RbNa2AgS2 (Pnnm)

This crystal was modelled from RbNa2AuO2 (Pnnm) by replacing Au by Ag, then replacing O by S.

Method
The geometry is from r2SCAN (our DFT code, 500 eV cutoff) under symmetry constraints. Values from the hybrid HSE06 (our DFT code), PBEsol (our DFT code) and the hybrid PBE0+SOC (our DFT code) follow a separate relaxation.

Computing times, on virtual CPUs of a shared AMD EPYC server
Method | k-points | One run
r2SCAN (our DFT code) | 5×3×7 | 76 s on 1 CPU
PBEsol (our DFT code) | 5×3×7 | 32 s on 1 CPU
r2SCAN+D3(BJ) (our DFT code) | 5×3×7 | 49 s on 1 CPU
PBE0+SOC (our DFT code) | 3×2×4 | 2.8 min on 8 CPUs
HSE06 (our DFT code) | 3×2×4 | 47 s on 2 CPUs
One run is the wall time to compute the 12-atom cell from scratch, at fixed geometry with those k-points, plus any analysis of its bands, orbitals and charges, which differs between methods. Semilocal runs correct the energies, forces and stresses of PBE0+SOC (our DFT code) and HSE06 (our DFT code) for a coarse k-mesh, and a single run's time leaves them out.

The cell's proportions changed by 33% as it relaxed. The formation energy's elemental references include the S8 molecule. PBE0 is a global hybrid on PBE. PBE0 typically makes a semiconductor's gap 0.5 eV too wide. The HSE06 k-mesh is coarse, which can put its gap about 0.05 eV off.

Structure
Orthorhombic, Pnnm (No. 58), with a = 7.073 Å, b = 9.847 Å, c = 4.864 Å
S 4g (0.237, 0.665, 0)
Na 4g (0.415, 0.224, 0)
Rb 2a (0, 0, 0)
Ag 2c (0, 1/2, 0)

Properties
Property | r2SCAN | HSE06 | PBEsol | PBE0+SOC
Band gap (eV) | 2.60 | 3.11 | 2.20 | 3.77
Formation energy (eV/atom) | −1.005 | −0.935 | −0.835 | n/a
Volume per atom (Å³) | 28.23 | 29.30 | 27.43 | 29.19
Bulk modulus (GPa) | n/a | 15 | 14 | n/a
Harmonic-mean electron mass (m_e) | 0.521 | 0.462 | 0.492 | n/a
Harmonic-mean hole mass (m_e) | n/a | n/a | 1.72 | n/a
Mean electronic permittivity | 3.51 | n/a | 3.87 | n/a
Shear modulus (GPa) | n/a | 7 | 8 | n/a
Debye temperature from elasticity (K) | n/a | 172 | 177 | n/a

In r2SCAN the gap is indirect; the valence edge is mainly S p. Local-orbital LDA in the program SIESTA has no result, as it relaxes the crystal to another structure.

Stability
At 0 K, r2SCAN finds a vibration that is very soft or unstable, though HSE06 finds no imaginary vibration at the zone centre.